Relaxed structures: MoSiC2

The amount of Nb in MoSiC2 was varied, by putting it in place of one Mo atom in cells of 72, 36 and 16 atoms. In each cell the atoms and the lattice relaxed.

MoSiC2 (P3m1), relaxed in r2SCAN (our DFT code):
{"group": "P3m1", "cell": {"a": 3.111, "c": 5.544}, "sites": [["C", "1b", "1/3", "2/3", 0.8455], ["C", "1c", "2/3", "1/3", 0.395], ["Mo", "1c", "2/3", "1/3", 0.0128], ["Si", "1b", "1/3", "2/3", 0.4967]]}

MoSiC2 (P3m1), relaxed in WC (GPAW):
{"group": "P3m1", "cell": {"a": 3.098, "c": 5.538}, "sites": [["C", "1b", "1/3", "2/3", 0.8458], ["C", "1c", "2/3", "1/3", 0.3926], ["Mo", "1c", "2/3", "1/3", 0.0147], ["Si", "1b", "1/3", "2/3", 0.4968]]}

Nb substituting for Mo in MoSiC2 (P3m1), 5.56% Nb, relaxed in r2SCAN (our DFT code):
{"group": "R3m", "cell": {"a": 9.348, "c": 33.261}, "sites": [["C", "3a", 0, 0, 0.1565], ["C", "3a", 0, 0, 0.323], ["C", "3a", 0, 0, 0.4896], ["C", "3a", 0, 0, 0.6561], ["C", "3a", 0, 0, 0.8222], ["C", "3a", 0, 0, 0.9896], ["C", "9b", 0.2177, 0.4354, 0.415], ["C", "9b", 0.2204, 0.1102, 0.0813], ["C", "9b", 0.2216, 0.1108, 0.9146], ["C", "9b", 0.2222, 0.4444, 0.2479], ["C", "9b", 0.2222, 0.4444, 0.0811], ["C", "9b", 0.2222, 0.4444, 0.9146], ["C", "18c", 0, 0.3333, 0.323], ["C", "18c", 0.0002, 0.3337, 0.8231], ["Mo", "3a", 0, 0, 0.0534], ["Mo", "3a", 0, 0, 0.2202], ["Mo", "3a", 0, 0, 0.3867], ["Mo", "3a", 0, 0, 0.5534], ["Mo", "3a", 0, 0, 0.8864], ["Mo", "18c", 0, 0.3333, 0.8868], ["Mo", "18c", 0.0008, 0.3339, 0.7202], ["Nb", "3a", 0, 0, 0.7207], ["Si", "9b", 0.2216, 0.4432, 0.4728], ["Si", "9b", 0.222, 0.111, 0.1395], ["Si", "9b", 0.222, 0.111, 0.6395], ["Si", "9b", 0.2221, 0.1111, 0.9727], ["Si", "9b", 0.2222, 0.4443, 0.9728], ["Si", "9b", 0.2222, 0.4443, 0.1394]]}

Nb substituting for Mo in MoSiC2 (P3m1), 5.56% Nb, relaxed in PBE (our DFT code):
{"group": "R3m", "cell": {"a": 9.368, "c": 33.438}, "sites": [["C", "3a", 0, 0, 0.0104], ["C", "3a", 0, 0, 0.1768], ["C", "3a", 0, 0, 0.3435], ["C", "3a", 0, 0, 0.51], ["C", "3a", 0, 0, 0.6769], ["C", "3a", 0, 0, 0.8443], ["C", "9b", 0.1021, 0.551, 0.585], ["C", "9b", 0.1103, 0.2205, 0.5853], ["C", "9b", 0.1108, 0.2216, 0.752], ["C", "9b", 0.111, 0.5555, 0.752], ["C", "9b", 0.111, 0.2221, 0.2522], ["C", "9b", 0.1111, 0.2221, 0.4186], ["C", "18c", 0.0001, 0.3334, 0.0102], ["C", "18c", 0.0004, 0.3335, 0.1767], ["Mo", "3a", 0, 0, 0.1135], ["Mo", "3a", 0, 0, 0.2802], ["Mo", "3a", 0, 0, 0.4468], ["Mo", "3a", 0, 0, 0.6135], ["Mo", "3a", 0, 0, 0.7805], ["Mo", "18c", 0.0002, 0.3334, 0.4468], ["Mo", "18c", 0.0008, 0.334, 0.2801], ["Nb", "3a", 0, 0, 0.9462], ["Si", "9b", 0.1098, 0.5549, 0.5271], ["Si", "9b", 0.111, 0.222, 0.5272], ["Si", "9b", 0.111, 0.5555, 0.0272], ["Si", "9b", 0.111, 0.222, 0.0272], ["Si", "9b", 0.111, 0.5555, 0.8606], ["Si", "9b", 0.1111, 0.2221, 0.6939]]}

Nb substituting for Mo in MoSiC2 (P3m1), 11.1% Nb, relaxed in r2SCAN (our DFT code):
{"group": "R3m", "cell": {"a": 9.364, "c": 16.624}, "sites": [["C", "3a", 0, 0, 0.2456], ["C", "3a", 0, 0, 0.5769], ["C", "3a", 0, 0, 0.9082], ["C", "9b", 0.1012, 0.5506, 0.0591], ["C", "9b", 0.1091, 0.2182, 0.0593], ["C", "9b", 0.1101, 0.5551, 0.3937], ["C", "18c", 0.0005, 0.3336, 0.5762], ["Mo", "3a", 0, 0, 0.1165], ["Mo", "3a", 0, 0, 0.7811], ["Mo", "18c", 0.0009, 0.3357, 0.7818], ["Nb", "3a", 0, 0, 0.4477], ["Si", "9b", 0.1097, 0.5548, 0.9434], ["Si", "9b", 0.1108, 0.2216, 0.9429], ["Si", "9b", 0.111, 0.5555, 0.2769]]}

Nb substituting for Mo in MoSiC2 (P3m1), 11.1% Nb, relaxed in PBE (our DFT code):
{"group": "R3m", "cell": {"a": 9.385, "c": 16.71}, "sites": [["C", "3a", 0, 0, 0.2449], ["C", "3a", 0, 0, 0.5766], ["C", "3a", 0, 0, 0.9083], ["C", "9b", 0.1015, 0.5508, 0.059], ["C", "9b", 0.1094, 0.2188, 0.0595], ["C", "9b", 0.1104, 0.5552, 0.3935], ["C", "18c", 0.0005, 0.3336, 0.5758], ["Mo", "3a", 0, 0, 0.1168], ["Mo", "3a", 0, 0, 0.7819], ["Mo", "18c", 0.0008, 0.335, 0.7823], ["Nb", "3a", 0, 0, 0.448], ["Si", "9b", 0.1098, 0.5549, 0.9432], ["Si", "9b", 0.1109, 0.2217, 0.943], ["Si", "9b", 0.1111, 0.2222, 0.6101]]}

Nb substituting for Mo in MoSiC2 (P3m1), 25% Nb, relaxed in r2SCAN (our DFT code):
{"group": "P3m1", "cell": {"a": 6.268, "c": 5.54}, "sites": [["C", "1a", 0, 0, 0.4016], ["C", "1c", "2/3", "1/3", 0.8441], ["C", "3d", 0.0002, 0.5001, 0.3953], ["C", "3d", 0.1735, 0.347, 0.8459], ["Mo", "3d", 0.5015, 0.0029, 0.0112], ["Nb", "1a", 0, 0, 0.0107], ["Si", "1c", "2/3", "1/3", 0.4956], ["Si", "3d", 0.1674, 0.3349, 0.497]]}

Nb substituting for Mo in MoSiC2 (P3m1), 25% Nb, relaxed in PBE (our DFT code):
{"group": "P3m1", "cell": {"a": 6.282, "c": 5.569}, "sites": [["C", "1a", 0, 0, 0.844], ["C", "1b", "1/3", "2/3", 0.4008], ["C", "3d", 0.3335, 0.1668, 0.3943], ["C", "3d", 0.5068, 0.0135, 0.8458], ["Mo", "3d", 0.3306, 0.1653, 0.0126], ["Nb", "1b", "1/3", "2/3", 0.012], ["Si", "1a", 0, 0, 0.4953], ["Si", "3d", 0.5007, 0.0015, 0.4966]]}

Nb substituting for Mo in MoSiC2 (P3m1), 25% Nb, relaxed in WC (GPAW):
{"group": "P3m1", "cell": {"a": 6.241, "c": 5.532}, "sites": [["C", "1a", 0, 0, 0.399], ["C", "1c", "2/3", "1/3", 0.8447], ["C", "3d", 0.0002, 0.5001, 0.3933], ["C", "3d", 0.1733, 0.3466, 0.8464], ["Mo", "3d", 0.5014, 0.0028, 0.0133], ["Nb", "1a", 0, 0, 0.0117], ["Si", "1c", "2/3", "1/3", 0.4956], ["Si", "3d", 0.1673, 0.3347, 0.4967]]}
